Relaxed structures: SrCa2S3

In SrCa2S3, every S atom was replaced by Se or Te. Each began in the structure of SrCa2S3, and the atoms and the lattice relaxed within its symmetry.

SrCa2S3 (P-3m1), relaxed in GAM (VASP):
{"group": "P-3m1", "cell": {"a": 4.143, "c": 10.157}, "sites": [["Ca", "2d", "1/3", "2/3", 0.3389], ["S", "1b", 0, 0, 0.5], ["S", "2d", "1/3", "2/3", 0.8217], ["Sr", "1a", 0, 0, 0]]}

SrCa2Se3 (P-3m1), relaxed in GAM (VASP):
{"group": "P-3m1", "cell": {"a": 4.352, "c": 10.663}, "sites": [["Ca", "2d", "1/3", "2/3", 0.3384], ["Se", "1b", 0, 0, 0.5], ["Se", "2d", "1/3", "2/3", 0.8222], ["Sr", "1a", 0, 0, 0]]}

SrCa2Te3 (P-3m1), relaxed in GAM (VASP):
{"group": "P-3m1", "cell": {"a": 4.676, "c": 11.458}, "sites": [["Ca", "2d", "1/3", "2/3", 0.338], ["Sr", "1a", 0, 0, 0], ["Te", "1b", 0, 0, 0.5], ["Te", "2d", "1/3", "2/3", 0.8226]]}

SrCa2Se3 (P-3m1), held on the lattice of SrCa2S3, relaxed in r2SCAN (VASP):
{"group": "P-3m1", "cell": {"a": 4.114, "c": 10.086}, "sites": [["Ca", "2d", "1/3", "2/3", 0.3392], ["Se", "1b", 0, 0, 0.5], ["Se", "2d", "1/3", "2/3", 0.821], ["Sr", "1a", 0, 0, 0]]}

SrCa2Se3 (P-3m1), held on the lattice of SrCa2S3, relaxed in PBEsol (Quantum ESPRESSO):
{"group": "P-3m1", "cell": {"a": 4.061, "c": 9.956}, "sites": [["Ca", "2d", "1/3", "2/3", 0.3394], ["Se", "1b", 0, 0, 0.5], ["Se", "2d", "1/3", "2/3", 0.8207], ["Sr", "1a", 0, 0, 0]]}

SrCa2Se3 (P-3m1), held on the lattice of SrCa2S3, relaxed in GAM (VASP):
{"group": "P-3m1", "cell": {"a": 4.143, "c": 10.157}, "sites": [["Ca", "2d", "1/3", "2/3", 0.3391], ["Se", "1b", 0, 0, 0.5], ["Se", "2d", "1/3", "2/3", 0.8211], ["Sr", "1a", 0, 0, 0]]}
